Computed properties of Sn4PtS8Se2 (P3m1)

The starting structure is that of SnS2 (P-3m1), with 1/5 of the S replaced by Se and 1/5 of the Sn replaced by Pt in one ordered arrangement.

r2SCAN+D3(BJ): meta-GGA DFT (our DFT code), gave the structure
rVV10: plane-wave DFT (our DFT code), relaxed for itself
PET-MAD-S 1.6+D3(BJ): machine-learned potential, relaxed for itself

Computing times, on virtual CPUs of a shared Intel Xeon server
Method | k-points | One run
r2SCAN+D3(BJ) (our DFT code) | 8×8×1 | 2.9 min on 1 CPU
r2SCAN+D3(BJ) (VASP) | 8×8×1 | not given
rVV10 (our DFT code) | 8×8×1 | 1.7 min on 1 CPU
r2SCAN+rVV10 (our DFT code) | 8×8×1 | 2 min on 2 CPUs
DD-RSH-CAM (our DFT code) | 4×4×1 | 2.3 min on 2 CPUs
HSE06+D3(BJ) (VASP) | 3×3×1 | not given
PET-MAD-S 1.6+D3(BJ) | n/a | under 1 s on 1 CPU
One run is the wall time to compute the 15-atom cell from scratch, at fixed geometry with those k-points, plus any analysis of its bands, orbitals and charges, which differs between methods. One run of DD-RSH-CAM (our DFT code) leaves out the run for its permittivity. Semilocal runs correct the energies, forces and stresses of HSE06+D3(BJ) (VASP) for a coarse k-mesh, and a single run's time leaves them out.

The formation energy's elemental references include the S8 molecule.

Property | Method and value
Formation energy (eV/atom) | r2SCAN+D3(BJ) gives −0.550, rVV10 gives −0.451, PET-MAD-S 1.6+D3(BJ) gives −0.559
Bulk modulus (GPa) | rVV10 gives 39, PET-MAD-S 1.6+D3(BJ) gives 42
Shear modulus (GPa) | rVV10 gives 21, PET-MAD-S 1.6+D3(BJ) gives 24

At 0 K, rVV10 finds no imaginary vibration at the zone centre.

data_Sn4PtS8Se2
_symmetry_space_group_name_H-M 'P3m1'
_symmetry_Int_Tables_number 156
_cell_length_a 3.669
_cell_length_b 3.669
_cell_length_c 29.246
_cell_angle_alpha 90
_cell_angle_beta 90
_cell_angle_gamma 120
loop_
_atom_site_label
_atom_site_fract_x
_atom_site_fract_y
_atom_site_fract_z
S1 0.6667 0.3333 0.9488
S2 0.3333 0.6667 0.8454
S3 0.6667 0.3333 0.7457
S4 0.3333 0.6667 0.6424
S5 0.6667 0.3333 0.5427
S6 0.3333 0.6667 0.4467
S7 0.3333 0.6667 0.2604
S8 0.3333 0.6667 0.0486
Se1 0.6667 0.3333 0.3615
Se2 0.6667 0.3333 0.1549
Sn1 0 0 0.9986
Sn2 0 0 0.7955
Sn3 0 0 0.5925
Sn4 0 0 0.2102
Pt1 0 0 0.4061